Relaxed structures: NaLi2BiBr6

In NaLi2BiBr6, every Br atom was replaced by Cl or I. Each began in the structure of NaLi2BiBr6, and the atoms and the lattice relaxed within its symmetry.

NaLi2BiBr6 (R3), relaxed in AM05 (VASP):
{"group": "R3", "cell": {"a": 7.129, "c": 19.433}, "sites": [["Bi", "3a", 0, 0, 0.4883], ["Br", "9b", 0.0094, 0.6259, 0.0614], ["Br", "9b", 0.0112, 0.3622, 0.5597], ["Li", "3a", 0, 0, 0.2944], ["Li", "3a", 0, 0, 0.8068], ["Na", "3a", 0, 0, 0.0005]]}

NaLi2BiBr6 (R3), relaxed in WC (SIESTA):
{"group": "R3", "cell": {"a": 7.098, "c": 19.18}, "sites": [["Bi", "3a", 0, 0, 0.4897], ["Br", "9b", 0.0047, 0.6199, 0.0587], ["Br", "9b", 0.0119, 0.3687, 0.5597], ["Li", "3a", 0, 0, 0.2981], ["Li", "3a", 0, 0, 0.8067], ["Na", "3a", 0, 0, 0.0039]]}

NaLi2BiCl6 (R3), relaxed in PBEsol (our DFT code):
{"group": "R3", "cell": {"a": 6.668, "c": 17.934}, "sites": [["Bi", "3a", 0, 0, 0.4923], ["Cl", "9b", 0.0096, 0.6217, 0.061], ["Cl", "9b", 0.0101, 0.3749, 0.5595], ["Li", "3a", 0, 0, 0.2927], ["Li", "3a", 0, 0, 0.8043], ["Na", "3a", 0, 0, 0.0029]]}

NaLi2BiCl6 (R3), relaxed in r2SCAN (our DFT code):
{"group": "R3", "cell": {"a": 6.714, "c": 18.124}, "sites": [["Bi", "3a", 0, 0, 0.5085], ["Cl", "9b", 0.0393, 0.3437, 0.773], ["Cl", "9b", 0.0492, 0.7059, 0.271], ["Li", "3a", 0, 0, 0.1966], ["Li", "3a", 0, 0, 0.7102], ["Na", "3a", 0, 0, 0.9992]]}

NaLi2BiCl6 (R3), relaxed in AM05 (VASP):
{"group": "R3", "cell": {"a": 6.747, "c": 18.274}, "sites": [["Bi", "3a", 0, 0, 0.4908], ["Cl", "9b", 0.0113, 0.3692, 0.5597], ["Cl", "9b", 0.012, 0.6248, 0.0627], ["Li", "3a", 0, 0, 0.2889], ["Li", "3a", 0, 0, 0.8046], ["Na", "3a", 0, 0, 0.0019]]}

NaLi2BiCl6 (R3), relaxed in WC (SIESTA):
{"group": "R3", "cell": {"a": 6.727, "c": 17.974}, "sites": [["Bi", "3a", 0, 0, 0.5068], ["Cl", "9b", 0.0441, 0.3459, 0.7741], ["Cl", "9b", 0.0569, 0.7145, 0.2739], ["Li", "3a", 0, 0, 0.1957], ["Li", "3a", 0, 0, 0.7056], ["Na", "3a", 0, 0, 0.9944]]}

NaLi2BiI6 (R3), relaxed in PBEsol (our DFT code):
{"group": "R3", "cell": {"a": 7.578, "c": 20.728}, "sites": [["Bi", "3a", 0, 0, 0.4864], ["I", "9b", 0.0023, 0.6272, 0.0598], ["I", "9b", 0.0074, 0.3581, 0.5598], ["Li", "3a", 0, 0, 0.3014], ["Li", "3a", 0, 0, 0.8091], ["Na", "3a", 0, 0, 0.9977]]}

NaLi2BiI6 (R3), relaxed in AM05 (VASP):
{"group": "R3", "cell": {"a": 7.688, "c": 21.073}, "sites": [["Bi", "3a", 0, 0, 0.4859], ["I", "9b", 0.0074, 0.6299, 0.0609], ["I", "9b", 0.0096, 0.3544, 0.5594], ["Li", "3a", 0, 0, 0.3003], ["Li", "3a", 0, 0, 0.8091], ["Na", "3a", 0, 0, 0.9973]]}

NaLi2BiI6 (R3), relaxed in WC (SIESTA):
{"group": "R3", "cell": {"a": 7.636, "c": 20.828}, "sites": [["Bi", "3a", 0, 0, 0.4866], ["I", "9b", 0.0015, 0.625, 0.0587], ["I", "9b", 0.0091, 0.3594, 0.5597], ["Li", "3a", 0, 0, 0.3026], ["Li", "3a", 0, 0, 0.8093], ["Na", "3a", 0, 0, 0.9997]]}

NaLi2BiCl6 (R3), held on the lattice of NaLi2BiBr6, relaxed in HSE06 (our DFT code):
{"group": "R3", "cell": {"a": 7.137, "c": 19.462}, "sites": [["Bi", "3a", 0, 0, 0.4883], ["Cl", "9b", 0.0169, 0.3677, 0.5612], ["Cl", "9b", 0.0201, 0.646, 0.0797], ["Li", "3a", 0, 0, 0.2293], ["Li", "3a", 0, 0, 0.8164], ["Na", "3a", 0, 0, 0.997]]}

NaLi2BiCl6 (R3), held on the lattice of NaLi2BiBr6, relaxed in PBEsol (our DFT code):
{"group": "R3", "cell": {"a": 7.04, "c": 19.108}, "sites": [["Bi", "3a", 0, 0, 0.5099], ["Cl", "9b", 0.0293, 0.3518, 0.7706], ["Cl", "9b", 0.0296, 0.6849, 0.2532], ["Li", "3a", 0, 0, 0.1885], ["Li", "3a", 0, 0, 0.7765], ["Na", "3a", 0, 0, 0.0001]]}

NaLi2BiCl6 (R3), held on the lattice of NaLi2BiBr6, relaxed in r2SCAN (our DFT code):
{"group": "R3", "cell": {"a": 7.104, "c": 19.388}, "sites": [["Bi", "3a", 0, 0, 0.4886], ["Cl", "9b", 0.0124, 0.3153, 0.8958], ["Cl", "9b", 0.0155, 0.6479, 0.079], ["Li", "3a", 0, 0, 0.2299], ["Li", "3a", 0, 0, 0.8124], ["Na", "3a", 0, 0, 0.9983]]}

NaLi2BiCl6 (R3), held on the lattice of NaLi2BiBr6, relaxed in AM05 (VASP):
{"group": "R3", "cell": {"a": 7.129, "c": 19.432}, "sites": [["Bi", "3a", 0, 0, 0.5102], ["Cl", "9b", 0.0261, 0.35, 0.7715], ["Cl", "9b", 0.0348, 0.6855, 0.2523], ["Li", "3a", 0, 0, 0.1881], ["Li", "3a", 0, 0, 0.7754], ["Na", "3a", 0, 0, 0.0013]]}
